Computed properties of CoCuGaAs (Pmn21)

The starting structure is that of PdGe (Pnma), with Ge replaced by equal parts of Ga and As and Pd replaced by equal parts of Co and Cu in one ordered arrangement.

Method
We optimised the atoms and lattice with plane-wave PBE, keeping the symmetry. For comparison we relaxed it with the machine-learned potential PET-OMat-S and r2SCAN.

Computing times, on virtual CPUs of a shared Intel Xeon (Granite Rapids) server
Method | k-points | One run
PBE | 10×6×6 | 1.9 min on 2 CPUs
r2SCAN | 10×6×6 | 3 min on 2 CPUs
PET-OMat-S | n/a | under 1 s on 1 CPU
One run is the wall time to compute the 8-atom cell from scratch, at fixed geometry with those k-points, plus any analysis of its bands, orbitals and charges, which differs between methods.

The density of states is a broadened average over interpolated bands, and can be 20% or more from the value at the Fermi level itself. The properties listed below are for a state with no moment on Co.

Structure
The crystal is orthorhombic (Pmn21). Its primitive cell in JSON:
{"lattice_angstrom": [[3.359, 0.0, 0.0], [0.0, 5.7547, 0.0], [0.0, 0.0, 5.8958]], "species": ["Co", "Co", "Cu", "Cu", "Ga", "Ga", "As", "As"], "fractional": [[0.0, 0.7201, 0.8214], [0.5, 0.2799, 0.3214], [0.5, 0.7288, 0.1851], [0.0, 0.2712, 0.6851], [0.0, 0.9631, 0.4115], [0.5, 0.0369, 0.9115], [0.5, 0.5888, 0.582], [0.0, 0.4112, 0.082]]}

Properties
Property | Method and value
Formation energy (eV/atom) | PBE gives −0.116, PET-OMat-S gives −0.104, r2SCAN gives −0.067
Volume per atom (Å³) | PBE gives 14.25, PET-OMat-S gives 14.17, r2SCAN gives 13.78
Bulk modulus (GPa) | PET-OMat-S gives 114
Density of states at E_F (states/eV per atom) | PBE gives 0.40, r2SCAN gives 0.36
Highest phonon at Γ (cm⁻¹) | PBE gives 265, PET-OMat-S gives 270

It has no band gap in PBE.

Stability
At 0 K, PBE finds no imaginary vibration at the zone centre.